Monoclinic NbPtPd2Si4 from first principles

NbPtPd2Si4 was modelled from TiPtPd2Si4 (Pm; itself made from PtSi by substitution) by replacing Ti by Nb.

The geometry is from PBEsol (VASP, 450 eV cutoff) under symmetry constraints. Values from the machine-learned potential PET-MAD-S 1.6 follow a separate relaxation.

Computing times, on virtual CPUs of a shared server
Method | k-points | One run
PBEsol (VASP) | 7×10×6 | 4.5 min on 2 CPUs
PET-MAD-S 1.6 | n/a | under 1 s on 1 CPU
One run is the wall time to compute the 8-atom cell from scratch, at fixed geometry with those k-points, plus any analysis of its bands, orbitals and charges, which differs between methods.

The density of states is a broadened average over interpolated bands, and can be 20% or more from the value at the Fermi level itself.

Property | PBEsol | PET-MAD-S 1.6
Formation energy (eV/atom) | −0.543 | −0.482
Volume per atom (Å³) | 15.03 | 15.37
Bulk modulus (GPa) | n/a | 146
Density of states at E_F (states/eV per atom) | 0.48 | n/a

It has no band gap in PBEsol.

At 0 K, PET-MAD-S 1.6 finds no imaginary vibration in a supercell of 16 atoms.

data_NbPtPd2Si4
_symmetry_space_group_name_H-M 'Pm'
_symmetry_Int_Tables_number 6
_cell_length_a 5.705
_cell_length_b 3.3
_cell_length_c 6.385
_cell_angle_alpha 90
_cell_angle_beta 90.15
_cell_angle_gamma 90
loop_
_atom_site_label
_atom_site_fract_x
_atom_site_fract_y
_atom_site_fract_z
Si1 0.6764 0 0.0711
Si2 0.3317 0.5 0.9368
Si3 0.1679 0 0.4358
Si4 0.8207 0.5 0.5561
Nb1 0.01 0 0.8105
Pd1 0.4926 0.5 0.3031
Pd2 0.996 0.5 0.1917
Pt1 0.5046 0 0.6948